Relaxed structures: TaRu2Al

In TaRu2Al, every Al atom was replaced by Ti or In. Each began in the structure of TaRu2Al, and the atoms and the lattice relaxed within its symmetry.

TaRu2Al (Fm-3m), relaxed in r2SCAN (VASP):
{"group": "Fm-3m", "cell": {"a": 6.152}, "sites": [["Al", "4b", 0, 0, 0.5], ["Ru", "8c", 0.25, 0.25, 0.25], ["Ta", "4a", 0, 0, 0]]}

TaRu2Al (Fm-3m), relaxed in SOGGA11 (VASP):
{"group": "Fm-3m", "cell": {"a": 6.179}, "sites": [["Al", "4b", 0, 0, 0.5], ["Ru", "8c", 0.25, 0.25, 0.25], ["Ta", "4a", 0, 0, 0]]}

TaRu2Al (Fm-3m), relaxed in LDA (GPAW):
{"group": "Fm-3m", "cell": {"a": 6.08}, "sites": [["Al", "4b", 0, 0, 0.5], ["Ru", "8c", 0.25, 0.25, 0.25], ["Ta", "4a", 0, 0, 0]]}

TaRu2Al (Fm-3m), relaxed in revTPSS (VASP):
{"group": "Fm-3m", "cell": {"a": 6.134}, "sites": [["Al", "4b", 0, 0, 0.5], ["Ru", "8c", 0.25, 0.25, 0.25], ["Ta", "4a", 0, 0, 0]]}

TaRu2Ti (Fm-3m), relaxed in r2SCAN (VASP):
{"group": "Fm-3m", "cell": {"a": 6.232}, "sites": [["Ru", "8c", 0.25, 0.25, 0.25], ["Ta", "4a", 0, 0, 0], ["Ti", "4b", 0, 0, 0.5]]}

TaRu2Ti (Fm-3m), relaxed in SOGGA11 (VASP):
{"group": "Fm-3m", "cell": {"a": 6.274}, "sites": [["Ru", "8c", 0.25, 0.25, 0.25], ["Ta", "4a", 0, 0, 0], ["Ti", "4b", 0, 0, 0.5]]}

TaRu2Ti (Fm-3m), relaxed in LDA (GPAW):
{"group": "Fm-3m", "cell": {"a": 6.143}, "sites": [["Ru", "8c", 0.25, 0.25, 0.25], ["Ta", "4a", 0, 0, 0], ["Ti", "4b", 0, 0, 0.5]]}

TaRu2Ti (Fm-3m), relaxed in revTPSS (VASP):
{"group": "Fm-3m", "cell": {"a": 6.2}, "sites": [["Ru", "8c", 0.25, 0.25, 0.25], ["Ta", "4a", 0, 0, 0], ["Ti", "4b", 0, 0, 0.5]]}

TaRu2In (Fm-3m), relaxed in SOGGA11 (VASP):
{"group": "Fm-3m", "cell": {"a": 6.391}, "sites": [["In", "4b", 0, 0, 0.5], ["Ru", "8c", 0.25, 0.25, 0.25], ["Ta", "4a", 0, 0, 0]]}

TaRu2In (Fm-3m), relaxed in revTPSS (VASP):
{"group": "Fm-3m", "cell": {"a": 6.31}, "sites": [["In", "4b", 0, 0, 0.5], ["Ru", "8c", 0.25, 0.25, 0.25], ["Ta", "4a", 0, 0, 0]]}

TaRu2In (Fm-3m), held on the lattice of TaRu2Al, relaxed in r2SCAN (VASP):
{"group": "Fm-3m", "cell": {"a": 6.152}, "sites": [["In", "4b", 0, 0, 0.5], ["Ru", "8c", 0.25, 0.25, 0.25], ["Ta", "4a", 0, 0, 0]]}

TaRu2In (Fm-3m), held on the lattice of TaRu2Al, relaxed in PBEsol (VASP):
{"group": "Fm-3m", "cell": {"a": 6.124}, "sites": [["In", "4b", 0, 0, 0.5], ["Ru", "8c", 0.25, 0.25, 0.25], ["Ta", "4a", 0, 0, 0]]}

TaRu2In (Fm-3m), held on the lattice of TaRu2Al, relaxed in SOGGA11 (VASP):
{"group": "Fm-3m", "cell": {"a": 6.179}, "sites": [["In", "4b", 0, 0, 0.5], ["Ru", "8c", 0.25, 0.25, 0.25], ["Ta", "4a", 0, 0, 0]]}

TaRu2In (Fm-3m), held on the lattice of TaRu2Al, relaxed in LDA (GPAW):
{"group": "Fm-3m", "cell": {"a": 6.08}, "sites": [["In", "4b", 0, 0, 0.5], ["Ru", "8c", 0.25, 0.25, 0.25], ["Ta", "4a", 0, 0, 0]]}

TaRu2In (Fm-3m), held on the lattice of TaRu2Al, relaxed in revTPSS (VASP):
{"group": "Fm-3m", "cell": {"a": 6.134}, "sites": [["In", "4b", 0, 0, 0.5], ["Ru", "8c", 0.25, 0.25, 0.25], ["Ta", "4a", 0, 0, 0]]}
